Relaxed structures: La5Ir2

Films of La5Ir2 with (001) faces were cut to different thicknesses. Each has the bulk's composition, and bare surfaces. The in-plane lattice was held at the bulk's, and all atoms relaxed.

La5Ir2 (C2/c), relaxed in r2SCAN (VASP):
{"group": "C2/c", "cell": {"a": 17.045, "b": 6.843, "c": 7.378, "beta": 95.52}, "sites": [["Ir", "8f", 0.1117, 0.2103, 0.5795], ["La", "4e", 0, 0.0705, 0.25], ["La", "8f", 0.0922, 0.3937, 0.9107], ["La", "8f", 0.2153, 0.0653, 0.326]]}

La5Ir2 (C2/c), relaxed in PBEsol (VASP):
{"group": "C2/c", "cell": {"a": 16.807, "b": 6.619, "c": 7.323, "beta": 96.6}, "sites": [["Ir", "8f", 0.1112, 0.2015, 0.5813], ["La", "4e", 0, 0.0764, 0.25], ["La", "8f", 0.0923, 0.394, 0.9181], ["La", "8f", 0.2165, 0.0709, 0.3199]]}

The (001) surface of La5Ir2 (C2/c), 3.6 Å film, relaxed in r2SCAN (VASP):
7
Lattice="6.8473 0 0 -3.4236 8.5141 0 0 0 15.4544" pbc="T T F"
La -1.028 7.981 5.991
La 3.359 3.445 7.145
Ir 1.351 1.775 7.541
La 2.718 8.301 7.727
Ir -2.072 6.313 7.913
La -0.064 4.643 8.31
La 2.396 0.107 9.464

The (001) surface of La5Ir2 (C2/c), 3.6 Å film, relaxed in PBEsol (VASP):
7
Lattice="6.6186 0 0 -3.3093 8.4035 0 0 0 15.4544" pbc="T T F"
La -1.025 7.897 6.005
La 3.343 3.417 7.11
Ir 1.287 1.763 7.522
La 2.539 8.193 7.727
Ir -2.023 6.22 7.933
La 0.034 4.566 8.344
La 2.284 0.086 9.449

The (001) surface of La5Ir2 (C2/c), 7.3 Å film, relaxed in r2SCAN (VASP):
14
Lattice="6.8473 0 0 -3.4236 8.5141 0 0 0 19.0913" pbc="T T F"
La -0.867 7.32 6.607
Ir 1.516 1.559 6.921
La 2.859 4.391 6.999
La 2.858 8.447 7.806
La -0.395 3.355 8.348
Ir -2.25 6.021 8.59
La 2.752 1.286 9.292
La 0.672 6.376 9.799
Ir 5.674 1.641 10.501
La 3.819 4.308 10.744
La -2.858 7.73 11.286
La 0.565 3.272 12.093
Ir 1.907 6.104 12.17
La 4.29 0.342 12.485

The (001) surface of La5Ir2 (C2/c), 7.3 Å film, relaxed in PBEsol (VASP):
14
Lattice="6.6186 0 0 -3.3093 8.4035 0 0 0 19.0913" pbc="T T F"
La -0.818 7.297 6.615
Ir 1.5 1.597 6.943
La 2.765 4.346 7.039
La 2.719 8.369 7.84
La -0.409 3.358 8.316
Ir -2.208 6.007 8.627
La 2.654 1.287 9.334
La 0.656 6.276 9.757
Ir 5.517 1.556 10.464
La 3.718 4.206 10.775
La -2.719 7.598 11.251
La 0.544 3.217 12.053
Ir 1.81 5.967 12.148
La 4.127 0.266 12.476

The (001) surface of La5Ir2 (C2/c), 10.9 Å film, relaxed in r2SCAN (VASP):
21
Lattice="6.8473 0 0 -3.4236 8.5141 0 0 0 22.7282" pbc="T T F"
La -0.824 7.187 6.589
Ir 1.517 1.519 6.861
La 2.898 4.407 7.059
La 2.874 8.36 7.767
La -0.368 3.325 8.283
Ir -2.114 6.008 8.637
La 2.708 1.193 9.194
La 0.715 6.413 10.001
Ir 5.537 1.42 10.23
La 3.846 4.254 10.705
La -2.95 7.876 11.364
La 0.422 2.983 12.023
Ir 2.113 5.817 12.498
La 4.138 0.824 12.727
La -0.716 6.044 13.534
Ir 1.31 1.229 14.091
La 3.056 3.912 14.445
La 2.874 7.391 14.961
La -0.526 2.83 15.669
Ir -1.907 5.718 15.867
La 2.599 0.05 16.139

The (001) surface of La5Ir2 (C2/c), 10.9 Å film, relaxed in PBEsol (VASP):
21
Lattice="6.6186 0 0 -3.3093 8.4035 0 0 0 22.7282" pbc="T T F"
La -0.787 7.186 6.624
Ir 1.498 1.579 6.894
La 2.797 4.393 7.136
La 2.725 8.307 7.797
La -0.387 3.353 8.272
Ir -2.079 6.032 8.709
La 2.579 1.222 9.258
La 0.699 6.349 9.99
Ir 5.404 1.407 10.229
La 3.753 4.17 10.749
La -2.804 7.773 11.364
La 0.444 2.973 11.979
Ir 2.095 5.736 12.499
La 4.009 0.794 12.738
La -0.73 5.921 13.471
Ir 1.231 1.111 14.019
La 2.922 3.79 14.456
La 2.725 7.24 14.931
La -0.513 2.75 15.592
Ir -1.811 5.564 15.834
La -0.787 8.361 16.104
